Relaxed structures: InGa5N5As

One point defect at a time was put into InGa5N5As: N vacancy (site 1 of 5); N vacancy (site 4 of 5); Cu interstitial. The perfect cell has 36 atoms. Its lattice was held, and the atoms relaxed.

InGa5N5As (Cm), relaxed in r2SCAN:
{"group": "Cm", "cell": {"a": 12.561, "b": 3.359, "c": 8.079, "beta": 104.8}, "sites": [["As", "2a", 0.4858, 0, 0.8534], ["Ga", "2a", 0.0604, 0.5, 0.1448], ["Ga", "2a", 0.1192, 0.5, 0.7031], ["Ga", "2a", 0.273, 0, 0.0492], ["Ga", "2a", 0.3626, 0.5, 0.764], ["Ga", "2a", 0.4495, 0.5, 0.3958], ["In", "2a", 0.2308, 0, 0.4363], ["N", "2a", 0.0991, 0, 0.5642], ["N", "2a", 0.1524, 0, 0.1725], ["N", "2a", 0.2552, 0.5, 0.9017], ["N", "2a", 0.3318, 0.5, 0.5163], ["N", "2a", 0.4303, 0, 0.2489]]}

InGa5N5As (Cm), relaxed in PBEsol:
{"group": "Cm", "cell": {"a": 12.582, "b": 3.335, "c": 8.1, "beta": 104.84}, "sites": [["As", "2a", 0.4873, 0, 0.8548], ["Ga", "2a", 0.0606, 0.5, 0.147], ["Ga", "2a", 0.1197, 0.5, 0.7021], ["Ga", "2a", 0.2736, 0, 0.0499], ["Ga", "2a", 0.361, 0.5, 0.7629], ["Ga", "2a", 0.4493, 0.5, 0.3954], ["In", "2a", 0.2301, 0, 0.4359], ["N", "2a", 0.0988, 0, 0.5631], ["N", "2a", 0.1527, 0, 0.1727], ["N", "2a", 0.2551, 0.5, 0.9015], ["N", "2a", 0.3322, 0.5, 0.5167], ["N", "2a", 0.4297, 0, 0.248]]}

InGa5N5As (Cm), relaxed in r2SCAN+D3(BJ)-ATM:
{"group": "Cm", "cell": {"a": 12.528, "b": 3.351, "c": 8.061, "beta": 104.85}, "sites": [["As", "2a", 0.4859, 0, 0.8534], ["Ga", "2a", 0.0604, 0.5, 0.1448], ["Ga", "2a", 0.1193, 0.5, 0.7031], ["Ga", "2a", 0.2733, 0, 0.0495], ["Ga", "2a", 0.3625, 0.5, 0.764], ["Ga", "2a", 0.4495, 0.5, 0.3957], ["In", "2a", 0.2307, 0, 0.4362], ["N", "2a", 0.0991, 0, 0.5641], ["N", "2a", 0.1523, 0, 0.1723], ["N", "2a", 0.2552, 0.5, 0.9021], ["N", "2a", 0.3319, 0.5, 0.5163], ["N", "2a", 0.43, 0, 0.2485]]}

A neutral N vacancy (site 1 of 5) in InGa5N5As (Cm), 36-atom cell, relaxed in r2SCAN:
35
Lattice="-6.2806 5.0392 -0.0246 6.2806 5.0392 0.0246 2.0951 0 -7.803" pbc="T T T"
Ga 5.951 3.359 -7.591
Ga -0.851 5.037 -7.403
Ga 5.429 6.721 -7.379
Ga 2.616 8.399 -6.677
Ga 2.529 1.58 -6.499
N -2.613 4.961 -6.456
Ga 2.529 5.139 -6.499
N 3.668 6.797 -6.431
N 0.595 1.65 -5.853
N 0.595 5.069 -5.853
N 0.741 8.399 -5.887
In 3.853 3.359 -4.796
Ga 0.578 3.359 -4.695
Ga 6.847 5.024 -4.678
Ga 0.567 6.734 -4.702
In -2.216 5.049 -4.389
In 4.065 6.709 -4.365
N 5.097 4.95 -3.82
N -1.183 6.808 -3.844
N -1.13 3.359 -3.717
N 2.116 3.359 -3.402
N -4.164 5.042 -3.411
N 2.116 6.716 -3.386
Ga 2.116 1.709 -2.309
Ga 2.116 5.01 -2.309
Ga 2.135 8.399 -2.303
Ga 5.087 5.073 -1.912
Ga -1.194 6.685 -1.936
Ga -1.19 3.359 -1.788
As 0.106 8.399 -1.154
As 0.178 1.678 -1.019
As 0.178 5.041 -1.019
N -2.863 3.359 -0.776
N 3.466 5.048 -0.769
N -2.815 6.71 -0.794

A neutral N vacancy (site 1 of 5) in InGa5N5As (Cm), 36-atom cell, relaxed in PBEsol:
35
Lattice="-6.2908 5.002 -0.0218 6.2908 5.002 0.0218 2.102 0 -7.8227" pbc="T T T"
Ga 5.858 3.335 -7.542
Ga -0.848 5.005 -7.424
Ga 5.442 6.667 -7.402
Ga 2.613 8.337 -6.671
Ga 2.523 1.58 -6.521
N -2.61 4.943 -6.467
Ga 2.523 5.09 -6.521
N 3.68 6.728 -6.445
N 0.606 1.641 -5.872
N 0.606 5.029 -5.872
N 0.756 8.337 -5.89
In 3.889 3.335 -4.814
Ga 0.589 3.335 -4.711
Ga 6.871 4.985 -4.691
Ga 0.58 6.686 -4.713
In -2.22 5.01 -4.4
In 4.071 6.661 -4.378
N -1.175 6.761 -3.853
N 5.116 4.91 -3.831
N -1.119 3.335 -3.728
N 2.136 3.335 -3.428
N -4.163 5.006 -3.424
N 2.128 6.665 -3.402
Ga 2.136 1.695 -2.328
Ga 2.136 4.974 -2.328
Ga 2.143 8.337 -2.313
Ga 5.072 5.021 -1.919
Ga -1.218 6.65 -1.941
Ga -1.215 3.335 -1.804
As 0.13 8.337 -1.14
As 0.192 1.667 -1.032
As 0.192 5.003 -1.032
N -2.87 3.335 -0.774
N 3.465 5.011 -0.774
N -2.825 6.66 -0.795

A neutral N vacancy (site 1 of 5) in InGa5N5As (Cm), 36-atom cell, relaxed in r2SCAN+D3(BJ)-ATM:
35
Lattice="-6.2638 5.0266 -0.0219 6.2638 5.0266 0.0219 2.0928 0 -7.7843" pbc="T T T"
Ga 5.929 3.351 -7.569
Ga -0.845 5.024 -7.383
Ga 5.419 6.704 -7.362
Ga 2.608 8.378 -6.66
Ga 2.528 1.58 -6.481
Ga 2.528 5.122 -6.481
N -2.603 4.948 -6.44
N 3.661 6.781 -6.418
N 0.739 8.378 -5.872
N 0.595 1.646 -5.84
N 0.595 5.056 -5.84
In 3.847 3.351 -4.793
Ga 0.579 3.351 -4.687
Ga 6.832 5.012 -4.669
Ga 0.568 6.717 -4.691
In -2.207 5.037 -4.378
In 4.057 6.692 -4.356
N 5.086 4.935 -3.812
N -1.178 6.793 -3.834
N -1.123 3.351 -3.707
N 2.114 3.351 -3.397
N -4.151 5.029 -3.401
N 2.113 6.699 -3.379
Ga 2.112 1.705 -2.306
Ga 2.112 4.997 -2.306
Ga 2.131 8.378 -2.298
Ga 5.072 5.06 -1.908
Ga -1.192 6.668 -1.929
Ga -1.188 3.351 -1.783
As 0.108 8.378 -1.151
As 0.18 1.674 -1.015
As 0.18 5.028 -1.015
N -2.856 3.351 -0.772
N 3.455 5.036 -0.766
N -2.809 6.693 -0.788

A neutral N vacancy (site 4 of 5) in InGa5N5As (Cm), 36-atom cell, relaxed in r2SCAN:
35
Lattice="-6.2806 5.0392 -0.0246 6.2806 5.0392 0.0246 2.0951 0 -7.803" pbc="T T T"
Ga -0.863 5.039 -7.453
Ga 5.402 3.343 -7.346
Ga 5.402 6.735 -7.346
Ga 2.589 1.699 -6.683
Ga 2.589 8.38 -6.683
Ga 2.569 5.039 -6.641
N -2.623 5.039 -6.486
N 3.652 3.349 -6.369
N 3.652 6.729 -6.369
N 0.727 1.724 -5.926
N 0.692 5.039 -5.866
N 0.727 8.354 -5.926
Ga 6.925 5.039 -4.845
Ga 0.651 3.362 -4.723
Ga 0.651 6.717 -4.723
In -2.176 5.039 -4.424
In 4.218 3.572 -4.283
In 4.218 6.506 -4.283
N -1.108 3.305 -3.791
N -1.108 6.774 -3.791
N -4.139 5.039 -3.487
N 2.171 3.365 -3.412
N 2.171 6.714 -3.412
Ga 2.116 1.681 -2.366
Ga 2.116 8.398 -2.366
Ga 2.133 5.039 -2.312
Ga -1.24 3.35 -1.847
Ga 4.788 5.039 -1.808
Ga -1.24 6.729 -1.847
As 0.097 1.598 -1.201
As 0.097 8.481 -1.201
As 0.132 5.039 -1.131
N -2.89 3.354 -0.795
N -2.89 6.725 -0.795
N 3.312 5.039 -0.574

A neutral N vacancy (site 4 of 5) in InGa5N5As (Cm), 36-atom cell, relaxed in PBEsol:
35
Lattice="-6.2908 5.002 -0.0218 6.2908 5.002 0.0218 2.102 0 -7.8227" pbc="T T T"
Ga -0.852 5.002 -7.465
Ga 5.419 3.322 -7.371
Ga 5.419 6.682 -7.371
Ga 2.597 1.683 -6.69
Ga 2.597 8.321 -6.69
Ga 2.575 5.002 -6.646
N -2.616 5.002 -6.493
N 3.666 3.326 -6.385
N 3.666 6.678 -6.385
N 0.727 1.708 -5.946
N 0.692 5.002 -5.886
N 0.727 8.296 -5.946
Ga 6.94 5.002 -4.854
Ga 0.651 3.335 -4.736
Ga 0.651 6.669 -4.736
In -2.183 5.002 -4.429
In 4.218 3.543 -4.298
In 4.218 6.461 -4.298
N -1.102 3.281 -3.794
N -1.102 6.723 -3.794
N -4.144 5.002 -3.496
N 2.175 3.342 -3.427
N 2.175 6.662 -3.427
Ga 2.126 1.67 -2.372
Ga 2.126 8.334 -2.372
Ga 2.126 5.002 -2.321
Ga -1.249 3.321 -1.851
Ga -1.249 6.683 -1.851
Ga 4.788 5.002 -1.849
As 0.109 1.573 -1.195
As 0.109 8.431 -1.195
As 0.137 5.002 -1.119
N -2.896 3.327 -0.794
N -2.896 6.677 -0.794
N 3.315 5.002 -0.601

A neutral N vacancy (site 4 of 5) in InGa5N5As (Cm), 36-atom cell, relaxed in r2SCAN+D3(BJ)-ATM:
35
Lattice="-6.2638 5.0266 -0.0219 6.2638 5.0266 0.0219 2.0928 0 -7.7843" pbc="T T T"
Ga -0.854 5.027 -7.431
Ga 5.393 3.334 -7.329
Ga 5.393 6.719 -7.329
Ga 2.585 1.694 -6.667
Ga 2.585 8.359 -6.667
Ga 2.565 5.027 -6.625
N -2.613 5.027 -6.47
N 3.645 3.341 -6.353
N 3.645 6.712 -6.353
N 0.726 1.72 -5.914
N 0.69 5.027 -5.855
N 0.726 8.333 -5.914
Ga 6.903 5.027 -4.835
Ga 0.651 3.353 -4.713
Ga 0.651 6.7 -4.713
In -2.168 5.027 -4.412
In 4.213 3.566 -4.272
In 4.213 6.487 -4.272
N -1.102 3.296 -3.781
N -1.102 6.757 -3.781
N -4.128 5.027 -3.478
N 2.167 3.356 -3.407
N 2.167 6.697 -3.407
Ga 2.112 1.676 -2.362
Ga 2.112 8.377 -2.362
Ga 2.129 5.027 -2.307
Ga -1.237 3.341 -1.84
Ga 4.773 5.027 -1.808
Ga -1.237 6.712 -1.84
As 0.098 1.591 -1.199
As 0.098 8.462 -1.199
As 0.134 5.027 -1.127
N -2.883 3.345 -0.79
N -2.883 6.708 -0.79
N 3.302 5.027 -0.572

A neutral Cu interstitial in InGa5N5As (Cm), 36-atom cell, relaxed in r2SCAN:
37
Lattice="-6.2806 5.0392 -0.0246 6.2806 5.0392 0.0246 2.0951 0 -7.803" pbc="T T T"
Ga -0.829 5.062 -7.422
Ga 5.412 6.756 -7.393
Cu 6.653 4.35 -7.082
Ga 2.478 1.617 -6.665
Ga 2.481 5.096 -6.683
Ga 2.752 8.397 -6.587
N 3.451 3.342 -6.483
N -2.565 5.085 -6.454
N 3.696 6.683 -6.427
N 0.68 5.089 -5.867
N 0.69 1.659 -5.838
N 1.059 8.453 -5.605
Ga 0.643 3.385 -4.736
Ga 0.69 6.755 -4.684
Ga 6.993 5.058 -4.561
In 4.091 3.369 -4.471
In -2.149 5.076 -4.384
In 4.117 6.722 -4.36
N -1.074 3.374 -3.783
N 5.212 5.015 -3.796
N -1.057 6.78 -3.801
N 2.173 3.367 -3.441
N -4.057 5.045 -3.369
N 2.201 6.724 -3.364
Ga 2.097 1.667 -2.383
Ga 2.105 5.048 -2.379
Ga 2.146 8.402 -2.27
Ga 5.079 5.022 -1.892
Ga -1.222 6.786 -1.867
Ga -1.22 3.385 -1.836
As 0.11 1.682 -1.168
As 0.12 5.085 -1.173
As 0.146 8.418 -1.071
N -2.914 6.668 -0.882
N 3.416 5.049 -0.786
N -2.849 3.374 -0.746
Ga 2.725 3.231 0.005

A neutral Cu interstitial in InGa5N5As (Cm), 36-atom cell, relaxed in PBEsol:
37
Lattice="-6.2908 5.002 -0.0218 6.2908 5.002 0.0218 2.102 0 -7.8227" pbc="T T T"
Ga -0.822 5.03 -7.437
Ga 5.442 6.696 -7.398
Cu 6.663 4.246 -7.148
Ga 2.474 1.594 -6.67
Ga 2.481 5.064 -6.687
Ga 2.765 8.337 -6.589
N 3.444 3.319 -6.486
N -2.558 5.052 -6.458
N 3.715 6.629 -6.435
N 0.682 1.653 -5.854
N 0.677 5.055 -5.883
N 1.053 8.385 -5.637
Ga 0.645 3.363 -4.747
Ga 0.691 6.703 -4.692
Ga 7.001 5.02 -4.593
In 4.103 3.344 -4.488
In -2.151 5.04 -4.388
In 4.124 6.676 -4.367
N -1.064 3.351 -3.778
N 5.229 4.978 -3.805
N -1.05 6.732 -3.799
N 2.184 3.34 -3.463
N -4.064 4.998 -3.392
N 2.21 6.674 -3.377
Ga 2.107 1.65 -2.402
Ga 2.116 5.004 -2.387
Ga 2.159 8.338 -2.274
Ga 5.091 4.993 -1.9
Ga -1.231 6.756 -1.866
Ga -1.223 3.372 -1.832
As 0.134 1.684 -1.16
As 0.137 5.065 -1.164
As 0.166 8.368 -1.058
N -2.92 6.615 -0.888
N 3.434 5.013 -0.781
N -2.85 3.346 -0.74
Ga 2.64 3.219 -0.057

A neutral Cu interstitial in InGa5N5As (Cm), 36-atom cell, relaxed in r2SCAN+D3(BJ)-ATM:
37
Lattice="-6.2638 5.0266 -0.0219 6.2638 5.0266 0.0219 2.0928 0 -7.7843" pbc="T T T"
Ga -0.821 5.05 -7.4
Ga 5.403 6.738 -7.375
Cu 6.647 4.349 -7.07
Ga 2.477 5.083 -6.667
Ga 2.475 1.612 -6.649
Ga 2.749 8.375 -6.57
N 3.444 3.334 -6.469
N -2.554 5.072 -6.437
N 3.689 6.663 -6.414
N 0.678 5.076 -5.855
N 0.688 1.654 -5.827
N 1.057 8.43 -5.593
Ga 0.642 3.376 -4.726
Ga 0.69 6.737 -4.674
Ga 6.976 5.045 -4.553
In 4.081 3.358 -4.463
In -2.142 5.063 -4.372
In 4.106 6.704 -4.35
N -1.068 3.364 -3.774
N 5.2 5 -3.792
N -1.051 6.762 -3.79
N 2.168 3.358 -3.434
N -4.044 5.032 -3.357
N 2.196 6.709 -3.357
Ga 2.091 1.664 -2.376
Ga 2.099 5.036 -2.374
Ga 2.141 8.382 -2.264
Ga 5.063 5.006 -1.892
Ga -1.22 6.77 -1.861
Ga -1.218 3.376 -1.83
As 0.109 1.677 -1.165
As 0.121 5.073 -1.17
As 0.148 8.396 -1.065
N -2.906 6.652 -0.875
N 3.405 5.037 -0.788
N -2.842 3.365 -0.74
Ga 2.723 3.226 0.008
